Relaxed structures: PtSi

Biaxial strain was applied to PtSi in the (001) plane. Positive strain is tensile. The atoms and the rest of the lattice relaxed, so that the only stress is the imposed one.

PtSi (Pnma), -1.5% biaxial strain in the (001) plane, relaxed in PBEsol (VASP):
{"group": "Pnma", "cell": {"a": 5.501, "b": 3.553, "c": 6.003}, "sites": [["Pt", "4c", 0.0002, 0.75, 0.1913], ["Si", "4c", 0.1769, 0.25, 0.4185]]}

PtSi (Pnma), -3% biaxial strain in the (001) plane, relaxed in PBEsol (VASP):
{"group": "Pnma", "cell": {"a": 5.418, "b": 3.499, "c": 6.105}, "sites": [["Pt", "4c", 0.0013, 0.25, 0.8092], ["Si", "4c", 0.1762, 0.25, 0.4215]]}

PtSi (Pnma), -4.5% biaxial strain in the (001) plane, relaxed in PBEsol (VASP):
{"group": "Pnma", "cell": {"a": 5.334, "b": 3.445, "c": 6.213}, "sites": [["Pt", "4c", 0.002, 0.25, 0.8101], ["Si", "4c", 0.1753, 0.25, 0.4245]]}

PtSi (Pnma), -4.5% biaxial strain in the (001) plane, other dimensions held, relaxed in PBEsol (VASP):
{"group": "Pnma", "cell": {"a": 5.334, "b": 3.445, "c": 5.913}, "sites": [["Pt", "4c", 0.0063, 0.25, 0.812], ["Si", "4c", 0.1714, 0.25, 0.4209]]}
